Relaxed structures: Sb2S3

Sheets with different numbers of (100) layers were taken from layered Sb2S3, stacked as in the bulk. Each sheet stands free in vacuum, and its atoms and in-plane lattice relaxed.

A sheet of Sb2S3 (Pnma), 1 layer, relaxed in PBE+D3(BJ) (VASP):
10
Lattice="10.5911 0 0 0 3.824 0 0 0 17.7209" pbc="T T F"
S 8.595 2.868 6.291
Sb 10.214 0.956 7.129
S 5.685 0.956 7.23
Sb 6.974 2.868 8.342
S 1.428 2.868 8.378
S 9.163 0.956 9.343
Sb 3.617 0.956 9.379
S 4.906 2.868 10.491
Sb 0.378 2.868 10.592
S 1.997 0.956 11.43

A sheet of Sb2S3 (Pnma), 2 layers, relaxed in PBE+D3(BJ) (VASP):
20
Lattice="10.9228 0 0 0 3.8282 0 0 0 23.3028" pbc="T T F"
S 8.863 2.871 6.424
Sb 10.502 0.957 7.162
S 6.039 0.957 7.283
S 1.454 2.871 8.325
Sb 7.216 2.871 8.475
Sb 3.548 0.957 9.143
S 9.564 0.957 9.432
S 4.884 2.871 10.255
Sb 0.388 2.871 10.59
S 2.156 0.957 11.262
S 7.618 2.871 12.041
Sb 5.85 0.957 12.713
S 10.345 0.957 13.048
S 4.102 2.871 13.871
Sb 9.01 2.871 14.16
Sb 1.754 0.957 14.828
S 6.915 0.957 14.978
S 0.578 2.871 16.02
Sb 5.04 2.871 16.141
S 3.402 0.957 16.879
